Relaxed structures: C4H12I4N2

Hydrostatic pressure was applied to C4H12I4N2. The atoms and the lattice relaxed at each pressure.

C4H12I4N2 (P-1), relaxed in HSE06+D3 (VASP):
{"group": "P-1", "cell": {"a": 6.466, "b": 7.577, "c": 8.217, "alpha": 64.36, "beta": 68.25, "gamma": 68.93}, "sites": [["C", "2i", 0.3807, 0.4541, 0.1957], ["C", "2i", 0.3891, 0.6745, 0.8698], ["H", "2i", 0.1905, 0.7457, 0.1047], ["H", "2i", 0.2394, 0.3994, 0.207], ["H", "2i", 0.2492, 0.6245, 0.872], ["H", "2i", 0.3648, 0.455, 0.3322], ["H", "2i", 0.3764, 0.8312, 0.7783], ["H", "2i", 0.4676, 0.7302, 0.0665], ["I", "2i", 0.2225, 0.9262, 0.4118], ["I", "2i", 0.2431, 0.2431, 0.805], ["N", "2i", 0.3547, 0.6647, 0.0621]]}

C4H12I4N2 (P-1), relaxed in rVV10 (our DFT code):
{"group": "P-1", "cell": {"a": 6.57, "b": 7.424, "c": 8.072, "alpha": 63.45, "beta": 66.38, "gamma": 69.83}, "sites": [["C", "2i", 0.384, 0.4615, 0.2065], ["C", "2i", 0.3943, 0.6757, 0.8623], ["H", "2i", 0.2121, 0.7658, 0.1013], ["H", "2i", 0.2355, 0.4066, 0.2306], ["H", "2i", 0.247, 0.6231, 0.8804], ["H", "2i", 0.3736, 0.4701, 0.3419], ["H", "2i", 0.3879, 0.8343, 0.7596], ["H", "2i", 0.4931, 0.7418, 0.0467], ["I", "2i", 0.2251, 0.2486, 0.8031], ["I", "2i", 0.2325, 0.9208, 0.4104], ["N", "2i", 0.3695, 0.6758, 0.0561]]}

C4H12I4N2 (P-1), relaxed in r2SCAN+D3(BJ) (our DFT code):
{"group": "P-1", "cell": {"a": 6.535, "b": 7.419, "c": 8.106, "alpha": 63.96, "beta": 66.43, "gamma": 69.45}, "sites": [["C", "2i", 0.3839, 0.465, 0.2024], ["C", "2i", 0.3941, 0.6735, 0.865], ["H", "2i", 0.2127, 0.7666, 0.099], ["H", "2i", 0.2356, 0.4118, 0.2252], ["H", "2i", 0.2472, 0.6218, 0.8828], ["H", "2i", 0.3736, 0.4744, 0.336], ["H", "2i", 0.3877, 0.8298, 0.7634], ["H", "2i", 0.4927, 0.7406, 0.0462], ["I", "2i", 0.2288, 0.2445, 0.8059], ["I", "2i", 0.2296, 0.9233, 0.4113], ["N", "2i", 0.3695, 0.676, 0.0551]]}

C4H12I4N2 (P-1), at 3 GPa, relaxed in HSE06+D3 (VASP):
{"group": "P-1", "cell": {"a": 6.295, "b": 7.112, "c": 7.658, "alpha": 116.49, "beta": 96.21, "gamma": 109.83}, "sites": [["C", "2i", 0.3855, 0.3224, 0.7866], ["C", "2i", 0.3902, 0.463, 0.1426], ["H", "2i", 0.2165, 0.1237, 0.9043], ["H", "2i", 0.2268, 0.345, 0.7506], ["H", "2i", 0.233, 0.4901, 0.1123], ["H", "2i", 0.3805, 0.1754, 0.6501], ["H", "2i", 0.3839, 0.4123, 0.2568], ["H", "2i", 0.4913, 0.7822, 0.0288], ["I", "2i", 0.2214, 0.9499, 0.2034], ["I", "2i", 0.2284, 0.6725, 0.5912], ["N", "2i", 0.3747, 0.2659, 0.9502]]}

C4H12I4N2 (P-1), at 3 GPa, relaxed in rVV10 (our DFT code):
{"group": "P-1", "cell": {"a": 6.324, "b": 7.074, "c": 7.624, "alpha": 116.2, "beta": 95.69, "gamma": 109.59}, "sites": [["C", "2i", 0.3882, 0.4627, 0.1457], ["C", "2i", 0.3883, 0.3232, 0.7849], ["H", "2i", 0.2194, 0.1202, 0.9057], ["H", "2i", 0.2308, 0.3492, 0.7517], ["H", "2i", 0.2314, 0.4909, 0.1151], ["H", "2i", 0.381, 0.4097, 0.2601], ["H", "2i", 0.3831, 0.1747, 0.6476], ["H", "2i", 0.4877, 0.7834, 0.0274], ["I", "2i", 0.2135, 0.9475, 0.2058], ["I", "2i", 0.2333, 0.6777, 0.5947], ["N", "2i", 0.3764, 0.2644, 0.9512]]}

C4H12I4N2 (P-1), at 3 GPa, relaxed in r2SCAN+D3(BJ) (our DFT code):
{"group": "P-1", "cell": {"a": 6.281, "b": 7.045, "c": 7.643, "alpha": 116.41, "beta": 95.9, "gamma": 109.61}, "sites": [["C", "2i", 0.3882, 0.4624, 0.1429], ["C", "2i", 0.3884, 0.3221, 0.7865], ["H", "2i", 0.2204, 0.1203, 0.9052], ["H", "2i", 0.2301, 0.3464, 0.7521], ["H", "2i", 0.2311, 0.4894, 0.1116], ["H", "2i", 0.3809, 0.4105, 0.2568], ["H", "2i", 0.384, 0.1741, 0.6504], ["H", "2i", 0.4874, 0.7827, 0.0272], ["I", "2i", 0.2154, 0.95, 0.2055], ["I", "2i", 0.232, 0.6745, 0.5928], ["N", "2i", 0.3771, 0.2643, 0.9509]]}

C4H12I4N2 (P-1), at 9 GPa, relaxed in HSE06+D3 (VASP):
{"group": "P-1", "cell": {"a": 5.886, "b": 6.757, "c": 7.097, "alpha": 114.37, "beta": 92.13, "gamma": 111.13}, "sites": [["C", "2i", 0.3634, 0.4511, 0.1479], ["C", "2i", 0.4073, 0.3249, 0.7832], ["H", "2i", 0.1952, 0.4723, 0.1099], ["H", "2i", 0.2174, 0.1087, 0.9122], ["H", "2i", 0.24, 0.345, 0.7418], ["H", "2i", 0.3442, 0.3926, 0.2694], ["H", "2i", 0.4186, 0.1797, 0.6468], ["H", "2i", 0.475, 0.7793, 0.0128], ["I", "2i", 0.2064, 0.9484, 0.2238], ["I", "2i", 0.2276, 0.6813, 0.6082], ["N", "2i", 0.3783, 0.2609, 0.9574]]}

C4H12I4N2 (P-1), at 9 GPa, relaxed in rVV10 (our DFT code):
{"group": "P-1", "cell": {"a": 5.944, "b": 6.746, "c": 7.159, "alpha": 65.35, "beta": 89.51, "gamma": 67.86}, "sites": [["C", "2i", 0.3527, 0.5529, 0.1472], ["C", "2i", 0.4201, 0.675, 0.7839], ["H", "2i", 0.1856, 0.5352, 0.1079], ["H", "2i", 0.2197, 0.9, 0.9115], ["H", "2i", 0.2554, 0.6561, 0.742], ["H", "2i", 0.3269, 0.6146, 0.2672], ["H", "2i", 0.4385, 0.82, 0.65], ["H", "2i", 0.4745, 0.2192, 0.0106], ["I", "2i", 0.1949, 0.0525, 0.236], ["I", "2i", 0.2322, 0.3207, 0.6172], ["N", "2i", 0.3791, 0.7432, 0.9579]]}

C4H12I4N2 (P-1), at 9 GPa, relaxed in r2SCAN+D3(BJ) (our DFT code):
{"group": "P-1", "cell": {"a": 5.893, "b": 6.721, "c": 7.146, "alpha": 114.8, "beta": 90.37, "gamma": 111.7}, "sites": [["C", "2i", 0.3557, 0.449, 0.146], ["C", "2i", 0.4165, 0.3241, 0.7844], ["H", "2i", 0.1886, 0.4679, 0.1062], ["H", "2i", 0.2207, 0.1031, 0.9119], ["H", "2i", 0.2507, 0.3431, 0.743], ["H", "2i", 0.3315, 0.3892, 0.2659], ["H", "2i", 0.4332, 0.1786, 0.6505], ["H", "2i", 0.4733, 0.7794, 0.0111], ["I", "2i", 0.1987, 0.9505, 0.2317], ["I", "2i", 0.2321, 0.6785, 0.6131], ["N", "2i", 0.38, 0.2583, 0.9576]]}
